Computed properties of Mn3HgTe4 (Pm)

This crystal was modelled from Cd3HgTe4 (Pm; itself made from CdTe by substitution) by replacing Cd by Mn.

We optimised the atoms and lattice with plane-wave r2SCAN in our DFT code, keeping the symmetry. We then ran the hybrid HSE06 (VASP) on the result. For comparison we relaxed it with PBEsol (our DFT code).

Computing times, on virtual CPUs of a shared AMD EPYC server
Method | k-points | One run
r2SCAN (our DFT code) | 5×8×5 | 2.1 min on 4 CPUs
PBEsol (our DFT code) | 5×8×5 | 2 min on 2 CPUs
TM (VASP) | 5×8×5 | not given
r2SCAN+rVV10 (our DFT code) | 5×8×5 | 96 s on 6 CPUs
HSE03 (VASP) | 3×4×3 | not given
HSE06 (VASP) | 3×4×3 | not given
One run is the wall time to compute the 8-atom cell from scratch, at fixed geometry with those k-points, plus any analysis of its bands, orbitals and charges, which differs between methods.

Spin-orbit coupling is left out of the properties listed below, though the crystal holds Hg and Te. The formation energy's elemental references include antiferromagnetic fcc Mn. The density of states is a broadened average over interpolated bands, and can be 20% or more from the value at the Fermi level itself. Bulk Mn3HgTe4 was computed with parallel spins. At its relaxed geometry under PBEsol, the lower of two antiparallel starts ends about 165 meV per magnetic atom lower, so the moment, gap and stability given are not the ground state's.

The crystal is monoclinic (Pm). Its primitive cell in fractional coordinates:
a, b, c = 7.418, 4.547, 7.834 Å; α, β, γ = 90°, 90.03°, 90°
Mn 0.4972 0.5 0.3355
Mn 0.0007 0.5 0.6685
Mn 0.4988 0 0.8305
Te 0.3874 0 0.1662
Te 0.868 0.5 0.3419
Te 0.373 0.5 0.668
Te 0.871 0 0.8239
Hg 0.0038 0 0.1654

At 0 K, r2SCAN finds no imaginary vibration at the zone centre.

Band gap (eV): r2SCAN gives 0.32, HSE06 gives 1.08, PBEsol gives 0.00
Formation energy (eV/atom): r2SCAN gives −0.466, PBEsol gives 0.073
Spin moment per atom (μB): r2SCAN gives 1.87, HSE06 gives 1.87, PBEsol gives 1.84
Volume per atom (Å³): r2SCAN gives 33.03, PBEsol gives 31.25
Density of states at E_F (states/eV per atom): PBEsol gives 0.30

In r2SCAN the valence edge is mainly Te p; the conduction edge is mainly Mn d, Hg s and Te p. TM in the program VASP disagrees on the density of states at E_F, giving 0.06 states/eV per atom.